Relaxed structures: SnPb3Se2Te2

Films of SnPb3Se2Te2 with (100) faces were cut to different thicknesses. Each has the bulk's composition, and bare surfaces. Indices refer to the conventional cell of the ordered crystal (C2/m). The in-plane lattice was held at the bulk's, and all atoms relaxed.

SnPb3Se2Te2 (C2/m), relaxed in PBEsol (VASP):
{"group": "C2/m", "cell": {"a": 14.662, "b": 4.407, "c": 7.599, "beta": 99.87}, "sites": [["Pb", "2a", 0, 0, 0], ["Pb", "4i", 0.2412, 0.5, 0.2712], ["Se", "4i", 0.1145, 0, 0.3777], ["Sn", "2d", 0, 0.5, 0.5], ["Te", "4i", 0.1318, 0.5, 0.8716]]}

The (100) surface of SnPb3Se2Te2 (C2/m), 7.2 Å film, relaxed in PBEsol (VASP):
8
Lattice="4.4067 0 0 0 7.602 0 0 0 19.955" pbc="T T F"
Pb 0 2.595 6.919
Te 0 7.512 8.063
Se 2.203 3.845 8.314
Pb 2.203 1.255 9.978
Sn 0 5.056 9.978
Se 2.203 6.267 11.641
Te 0 2.6 11.892
Pb 0 7.517 13.036

The (100) surface of SnPb3Se2Te2 (C2/m), 14.4 Å film, relaxed in PBEsol (VASP):
16
Lattice="4.4067 0 0 0 7.602 0 0 0 27.1644" pbc="T T F"
Pb 0 2.735 6.894
Te 0 7.533 7.935
Se 2.203 3.791 8.364
Pb 2.203 1.113 9.791
Sn 0 5.189 10.126
Se 2.203 6.266 11.652
Te 0 2.565 11.799
Pb 2.203 3.835 13.59
Pb 0 7.532 13.574
Te 2.203 1.199 15.366
Se 0 5.1 15.512
Sn 2.203 6.178 17.038
Pb 0 2.651 17.374
Se 0 7.575 18.8
Te 2.203 3.833 19.229
Pb 2.203 1.029 20.271

The (100) surface of SnPb3Se2Te2 (C2/m), 21.6 Å film, relaxed in PBEsol (VASP):
24
Lattice="4.4067 0 0 0 7.602 0 0 0 34.3738" pbc="T T F"
Pb 0 2.706 6.887
Te 0 7.539 7.958
Se 2.203 3.794 8.353
Pb 2.203 1.135 9.819
Sn 0 5.114 10.108
Se 2.203 6.253 11.639
Te 0 2.564 11.828
Pb 0 7.429 13.498
Pb 2.203 3.903 13.653
Te 2.203 1.197 15.292
Se 0 5.092 15.529
Pb 0 2.51 17.187
Sn 2.203 6.311 17.187
Se 0 7.529 18.845
Te 2.203 3.822 19.082
Pb 2.203 1.116 20.721
Pb 0 5.192 20.876
Te 0 2.455 22.546
Se 2.203 6.368 22.734
Sn 0 7.507 24.266
Pb 2.203 3.885 24.554
Se 2.203 1.225 26.02
Te 0 5.082 26.416
Pb 0 2.314 27.486
